Relaxed structures: Cs2AgBiCl6

In Cs2AgBiCl6, one Bi atom in 4 was replaced by Si or Ti. All runs used one cell of 40 atoms, in which the atoms and the lattice relaxed.

Si substituting for Bi in Cs2AgBiCl6 (Fm-3m), 1 in 4, spin-polarized, relaxed in PBE (VASP):
{"group": "Pm-3m", "cell": {"a": 10.86}, "sites": [["Ag", "1b", 0.5, 0.5, 0.5], ["Ag", "3d", 0, 0, 0.5], ["Bi", "3c", 0, 0.5, 0.5], ["Cl", "6e", 0, 0, 0.2105], ["Cl", "6f", 0.2501, 0.5, 0.5], ["Cl", "12h", 0, 0.2452, 0.5], ["Cs", "8g", 0.2483, 0.2483, 0.2483], ["Si", "1a", 0, 0, 0]]}

Ti substituting for Bi in Cs2AgBiCl6 (Fm-3m), 1 in 4, spin-polarized, relaxed in PBE (VASP):
{"group": "Pm-3m", "cell": {"a": 10.845}, "sites": [["Ag", "1b", 0.5, 0.5, 0.5], ["Ag", "3d", 0, 0, 0.5], ["Bi", "3c", 0, 0.5, 0.5], ["Cl", "6e", 0, 0, 0.2268], ["Cl", "6f", 0.2496, 0.5, 0.5], ["Cl", "12h", 0, 0.2475, 0.5], ["Cs", "8g", 0.2444, 0.2444, 0.2444], ["Ti", "1a", 0, 0, 0]]}
